Relaxed structures: Ga5P4As

Films of Ga5P4As with (010) faces were cut to different thicknesses. Each has the bulk's composition, and bare surfaces. Indices refer to the conventional cell of the ordered crystal (Cm). On the cubic axes of the simpler crystal in which P and As aren't told apart, (010) is of the type {110}. The in-plane lattice was held at the bulk's, and all atoms relaxed.

The (010) surface of Ga5P4As (Cm), 3.9 Å film, relaxed in PBEsol:
20
Lattice="11.6194 0.0001 0 -2.5792 9.1345 0 0 0 14.9395" pbc="T T F"
As -0.198 4.174 6.108
P 10.093 0.5 6.311
P 1.131 7.858 6.303
P 4.991 2.365 6.355
P 6.245 6.003 6.355
Ga -0.439 6.359 7.135
Ga 3.447 0.85 7.205
Ga 9.853 2.65 7.161
Ga 4.714 4.496 7.238
Ga 6.008 8.134 7.254
Ga 1.488 3.567 7.686
Ga 7.967 5.417 7.734
Ga -2.385 9.063 7.701
Ga 6.66 1.792 7.805
Ga 2.754 7.218 7.779
P 1.725 1.436 8.585
P 8.23 3.291 8.636
P 2.994 5.067 8.628
P 9.512 6.932 8.585
As 4.322 8.742 8.831

The (010) surface of Ga5P4As (Cm), 5.8 Å film, relaxed in PBEsol:
30
Lattice="11.6194 0.0001 0 -2.5792 9.1345 0 0 0 16.879" pbc="T T F"
As 0.031 4.101 6.197
P 10.367 0.437 6.304
P 5.151 2.309 6.306
P 6.493 5.892 6.309
P 1.284 7.788 6.302
Ga -0.475 6.376 6.848
Ga 6.066 8.111 6.835
Ga 3.419 0.863 6.87
Ga 9.842 2.632 6.852
Ga 4.703 4.517 6.87
Ga 11.412 0.078 8.439
P 1.757 1.432 8.439
Ga 6.205 1.968 8.439
P 8.211 3.254 8.439
Ga 1.088 3.719 8.439
P 3.035 5.092 8.439
Ga 7.557 5.543 8.439
P 9.5 6.928 8.439
Ga 2.296 7.361 8.439
As 4.334 8.74 8.439
Ga 3.419 0.863 10.009
Ga 9.842 2.632 10.027
Ga 4.703 4.517 10.009
Ga -0.475 6.376 10.031
Ga 6.066 8.111 10.043
P 10.367 0.437 10.575
P 5.151 2.309 10.573
P 6.493 5.892 10.57
P 1.284 7.788 10.577
As 0.031 4.101 10.682

The (010) surface of Ga5P4As (Cm), 7.8 Å film, relaxed in PBEsol:
40
Lattice="11.6194 0.0001 0 -2.5792 9.1345 0 0 0 18.8184" pbc="T T F"
As 0.021 4.107 6.168
P 10.371 0.442 6.306
P 5.147 2.303 6.292
P 6.509 5.892 6.299
P 1.282 7.779 6.297
Ga 6.114 8.094 6.922
Ga 3.471 0.835 6.972
Ga 9.896 2.624 6.955
Ga 4.767 4.497 6.959
Ga -0.431 6.356 6.953
Ga 6.303 1.931 8.317
Ga 1.2 3.677 8.294
Ga 7.639 5.525 8.345
Ga 2.397 7.316 8.329
Ga 11.492 0.054 8.351
P 1.818 1.403 8.496
P 8.261 3.243 8.488
P 3.107 5.064 8.477
P 9.552 6.916 8.505
As 4.394 8.719 8.477
P 10.206 0.497 10.341
P 5.032 2.348 10.313
As -0.126 4.151 10.342
P 6.339 5.971 10.323
P 1.162 7.81 10.33
Ga 3.119 0.958 10.473
Ga 9.496 2.749 10.49
Ga 4.393 4.622 10.467
Ga -0.796 6.498 10.501
Ga 5.72 8.244 10.525
Ga 7.991 5.402 11.846
Ga 6.668 1.789 11.865
Ga 1.594 3.527 11.896
Ga 2.797 7.191 11.864
Ga -2.332 9.064 11.859
P 1.989 1.325 12.519
P 8.381 3.212 12.521
P 3.272 5.009 12.513
P 9.667 6.87 12.527
As 4.541 8.675 12.65
